Relaxed structures: RbKSc2S4

One point defect at a time was put into RbKSc2S4: S vacancy (site 1 of 2); S vacancy (site 2 of 2). The perfect cell has 32 atoms. Its lattice was held, and the atoms relaxed.

A neutral S vacancy (site 1 of 2) in RbKSc2S4 (P-6m2), 32-atom cell, spin-polarized, relaxed in r2SCAN:
{"group": "P3m1", "cell": {"a": 7.669, "c": 14.858}, "sites": [["K", "1a", 0, 0, 0.5001], ["K", "3d", 0.0018, 0.5009, 0.4992], ["Rb", "1b", "1/3", "2/3", 0.0006], ["Rb", "3d", 0.3355, 0.1678, 0.9999], ["S", "1a", 0, 0, 0.1601], ["S", "1a", 0, 0, 0.8386], ["S", "1b", "1/3", "2/3", 0.6494], ["S", "3d", 0.0003, 0.5001, 0.8381], ["S", "3d", 0.0026, 0.5013, 0.1643], ["S", "3d", 0.3331, 0.1665, 0.3509], ["S", "3d", 0.3335, 0.1668, 0.6499], ["Sc", "1c", "2/3", "1/3", 0.2575], ["Sc", "1c", "2/3", "1/3", 0.7439], ["Sc", "3d", 0.1635, 0.327, 0.2536], ["Sc", "3d", 0.1666, 0.3331, 0.7441]]}

A neutral S vacancy (site 1 of 2) in RbKSc2S4 (P-6m2), 32-atom cell, spin-polarized, relaxed in PBEsol:
{"group": "P3m1", "cell": {"a": 7.581, "c": 14.685}, "sites": [["K", "1a", 0, 0, 0.5014], ["K", "3d", 0.5003, 0.0006, 0.5013], ["Rb", "1b", "1/3", "2/3", 0], ["Rb", "3d", 0.3369, 0.1684, 0.9985], ["S", "1a", 0, 0, 0.1569], ["S", "1a", 0, 0, 0.8398], ["S", "1b", "1/3", "2/3", 0.6485], ["S", "3d", 0.0006, 0.5003, 0.8393], ["S", "3d", 0.0046, 0.5023, 0.1642], ["S", "3d", 0.3319, 0.1659, 0.3513], ["S", "3d", 0.3336, 0.1668, 0.6495], ["Sc", "1c", "2/3", "1/3", 0.257], ["Sc", "1c", "2/3", "1/3", 0.7446], ["Sc", "3d", 0.1599, 0.3197, 0.252], ["Sc", "3d", 0.1665, 0.3331, 0.7445]]}

A neutral S vacancy (site 2 of 2) in RbKSc2S4 (P-6m2), 32-atom cell, spin-polarized, relaxed in r2SCAN (doubtful: the cells may be in different spin or electronic states, so their differences needn't come from the stated change):
{"group": "P3m1", "cell": {"a": 7.669, "c": 14.858}, "sites": [["K", "1a", 0, 0, 0.5], ["K", "3d", 0.5016, 0.0033, 0.5012], ["Rb", "1b", "1/3", "2/3", 0.9989], ["Rb", "3d", 0.3316, 0.1658, 0.9993], ["S", "1a", 0, 0, 0.839], ["S", "1b", "1/3", "2/3", 0.3531], ["S", "1b", "1/3", "2/3", 0.6499], ["S", "3d", 0.0013, 0.5006, 0.1605], ["S", "3d", 0.3298, 0.1649, 0.3466], ["S", "3d", 0.3331, 0.1665, 0.6502], ["S", "3d", 0.5002, 0.0003, 0.8389], ["Sc", "1c", "2/3", "1/3", 0.2535], ["Sc", "1c", "2/3", "1/3", 0.7446], ["Sc", "3d", 0.1668, 0.3336, 0.7444], ["Sc", "3d", 0.1722, 0.3443, 0.2589]]}

A neutral S vacancy (site 2 of 2) in RbKSc2S4 (P-6m2), 32-atom cell, spin-polarized, relaxed in PBEsol:
{"group": "P3m1", "cell": {"a": 7.581, "c": 14.685}, "sites": [["K", "1a", 0, 0, 0.5001], ["K", "3d", 0.5019, 0.0037, 0.5014], ["Rb", "1b", "1/3", "2/3", 0.9988], ["Rb", "3d", 0.3322, 0.1661, 0.9989], ["S", "1a", 0, 0, 0.8402], ["S", "1b", "1/3", "2/3", 0.3538], ["S", "1b", "1/3", "2/3", 0.6494], ["S", "3d", 0.0015, 0.5007, 0.1594], ["S", "3d", 0.3289, 0.1644, 0.3465], ["S", "3d", 0.3329, 0.1665, 0.65], ["S", "3d", 0.5002, 0.0003, 0.8399], ["Sc", "1c", "2/3", "1/3", 0.2536], ["Sc", "1c", "2/3", "1/3", 0.745], ["Sc", "3d", 0.1668, 0.3336, 0.7448], ["Sc", "3d", 0.1735, 0.3469, 0.2586]]}
